Relaxed structures: Zr3NbMo2N6

In Zr3NbMo2N6, a fraction x of the Mo atoms was replaced by W. Every composition used one cell of 12 atoms with 2 of these sites, and the atoms and the lattice relaxed.

Zr3NbMo2N6 (Cm), relaxed in optB88-vdW (CP2K):
{"group": "Cm", "cell": {"a": 15.593, "b": 3.117, "c": 5.761, "beta": 90.33}, "sites": [["Mo", "2a", 0.1769, 0.5, 0.991], ["Mo", "2a", 0.4993, 0.5, 0.4983], ["N", "2a", 0.0526, 0.5, 0.7563], ["N", "2a", 0.1159, 0, 0.2376], ["N", "2a", 0.2194, 0, 0.7404], ["N", "2a", 0.2802, 0.5, 0.2599], ["N", "2a", 0.385, 0.5, 0.7718], ["N", "2a", 0.4473, 0, 0.2364], ["Nb", "2a", 0.3178, 0, 0.0079], ["Zr", "2a", 0.0039, 0, 0.9992], ["Zr", "2a", 0.1545, 0.5, 0.4936], ["Zr", "2a", 0.3472, 0, 0.5075]]}

Zr3NbMoWN6 (Cm), relaxed in PBEsol (VASP):
{"group": "Cm", "cell": {"a": 15.316, "b": 3.04, "c": 5.763, "beta": 90.34}, "sites": [["Mo", "2a", 0.1738, 0.5, 0.0047], ["N", "2a", 0.0514, 0.5, 0.252], ["N", "2a", 0.1139, 0, 0.7559], ["N", "2a", 0.2191, 0, 0.2518], ["N", "2a", 0.2797, 0.5, 0.7489], ["N", "2a", 0.3874, 0.5, 0.2332], ["N", "2a", 0.4492, 0, 0.755], ["Nb", "2a", 0.3198, 0, 0.9966], ["W", "2a", 0.4988, 0.5, 0.5018], ["Zr", "2a", 0.0047, 0, 0.0011], ["Zr", "2a", 0.1585, 0.5, 0.5033], ["Zr", "2a", 0.3436, 0, 0.4957]]}

Zr3NbMoWN6 (Cm), relaxed in optB88-vdW (CP2K):
{"group": "Cm", "cell": {"a": 15.55, "b": 3.093, "c": 5.804, "beta": 90.17}, "sites": [["Mo", "2a", 0.325, 0, 0.9935], ["N", "2a", 0.0504, 0.5, 0.2436], ["N", "2a", 0.1127, 0, 0.7696], ["N", "2a", 0.22, 0, 0.2554], ["N", "2a", 0.2805, 0.5, 0.743], ["N", "2a", 0.3861, 0.5, 0.2442], ["N", "2a", 0.4493, 0, 0.7475], ["Nb", "2a", 0.1816, 0.5, 0.005], ["W", "2a", 0.0016, 0, 0.4978], ["Zr", "2a", 0.1548, 0.5, 0.5062], ["Zr", "2a", 0.3429, 0, 0.4954], ["Zr", "2a", 0.495, 0.5, 0.9988]]}

Zr3NbW2N6 (Cm), relaxed in PBEsol (VASP):
{"group": "Cm", "cell": {"a": 15.293, "b": 3.03, "c": 5.791, "beta": 90.29}, "sites": [["N", "2a", 0.0528, 0.5, 0.2473], ["N", "2a", 0.1147, 0, 0.7626], ["N", "2a", 0.2177, 0, 0.249], ["N", "2a", 0.2785, 0.5, 0.7488], ["N", "2a", 0.3876, 0.5, 0.2379], ["N", "2a", 0.4492, 0, 0.7523], ["Nb", "2a", 0.3215, 0, 0.9962], ["W", "2a", 0.0002, 0, 0.5005], ["W", "2a", 0.1744, 0.5, 0.0046], ["Zr", "2a", 0.0019, 0, 0.0005], ["Zr", "2a", 0.1584, 0.5, 0.5036], ["Zr", "2a", 0.3432, 0, 0.4968]]}

Zr3NbW2N6 (Cm), relaxed in optB88-vdW (CP2K):
{"group": "Cm", "cell": {"a": 15.519, "b": 3.081, "c": 5.827, "beta": 90.07}, "sites": [["N", "2a", 0.0504, 0.5, 0.2468], ["N", "2a", 0.1127, 0, 0.7635], ["N", "2a", 0.2218, 0, 0.256], ["N", "2a", 0.2829, 0.5, 0.7484], ["N", "2a", 0.3846, 0.5, 0.2319], ["N", "2a", 0.4472, 0, 0.7559], ["Nb", "2a", 0.1799, 0.5, 0.0058], ["W", "2a", 0.3234, 0, 0.9936], ["W", "2a", 0.4996, 0.5, 0.4994], ["Zr", "2a", 0.1552, 0.5, 0.5048], ["Zr", "2a", 0.3436, 0, 0.4945], ["Zr", "2a", 0.4986, 0.5, 0.9993]]}
